Computed properties of ZrMo2SnS8 (P2)

The starting structure is that of SnS2 (P-3m1), with 1/2 of the Sn replaced by Mo and 1/4 of the Sn replaced by Zr in one ordered arrangement.

How was it computed?
We optimised the atoms and lattice with plane-wave rev-vdW-DF2 in VASP, keeping the symmetry.

Computing times, on virtual CPUs of a shared server
Method | k-points | One run
rev-vdW-DF2 (VASP) | 6×5×6 | not given
MS2 (GPAW) | 6×5×6 | 6.6 min on 8 CPUs
HSEsol (VASP) | 3×3×3 | not given
One run is the wall time to compute the 12-atom cell from scratch, at fixed geometry with those k-points, plus any analysis of its bands, orbitals and charges, which differs between methods.

A machine-learned potential finds that this structure, once disturbed, distorts and gains at least 29 meV per atom. The density of states is a broadened average over interpolated bands, and can be 20% or more from the value at the Fermi level itself. The formation energy's elemental references include the S8 molecule.

Where are the atoms?
Monoclinic, P2 (No. 3), with a = 5.733 Å, b = 7.192 Å, c = 5.868 Å, β = 90.9°
S 2e (0.255, 0.005, 0.174), 2e (0.252, 0.771, 0.651), 2e (0.261, 0.474, 0.160), 2e (0.268, 0.245, 0.673)
Zr 1b (0, 0.502, 1/2)
Mo 1b (0, 0.043, 1/2), 1a (0, 0.229, 0)
Sn 1a (0, 0.738, 0)

What does the calculation predict?
Property | rev-vdW-DF2
Formation energy (eV/atom) | −0.835
Volume per atom (Å³) | 20.16
Density of states within 0.4 eV of E_F (states/eV per atom) | 0.53

It has no band gap in rev-vdW-DF2, and the states at the Fermi level are mainly Mo d and S p.